Tetragonal K2AgBiSb2 from first principles

The starting structure is that of KCdAs (P4/nmm), with Cd replaced by equal parts of Ag and Bi and As replaced by Sb in one ordered arrangement.

Method
PBEsol: plane-wave DFT (VASP), gave the structure
PET-MAD-S 1.6: machine-learned potential, relaxed for itself

Computing times, on virtual CPUs of a shared server
Method | k-points | One run
PBEsol (VASP) | 8×8×5 | 2.2 min on 1 CPU
PET-MAD-S 1.6 | n/a | under 1 s on 1 CPU
One run is the wall time to compute the 6-atom cell from scratch, at fixed geometry with those k-points, plus any analysis of its bands, orbitals and charges, which differs between methods.

The density of states is a broadened average over interpolated bands, and can be 20% or more from the value at the Fermi level itself. The orbitals' densities at the program's own Fermi level add up to more than the PBEsol density of states. Two such values in three are over 10% too low, and some by half.

Structure
The crystal is tetragonal (P-4m2). Its primitive cell in fractional coordinates:
a, b, c = 4.905, 4.905, 8.235 Å; α, β, γ = 90°, 90°, 90°
K 0 0.5 0.3408
K 0.5 0 0.6592
Ag 0.5 0.5 0
Sb 0 0.5 0.782
Sb 0.5 0 0.218
Bi 0 0 0

Properties
Formation energy (eV/atom): PBEsol gives −0.223, PET-MAD-S 1.6 gives −0.331
Volume per atom (Å³): PBEsol gives 33.02, PET-MAD-S 1.6 gives 34.90
Bulk modulus (GPa): PET-MAD-S 1.6 gives 21
Density of states at E_F (states/eV per atom): PBEsol gives 0.15
Highest phonon at Γ (cm⁻¹): PET-MAD-S 1.6 gives 126

It has no band gap in PBEsol.

Stability
At 0 K, local-orbital RPBE in the program SIESTA finds no imaginary vibration at the zone centre.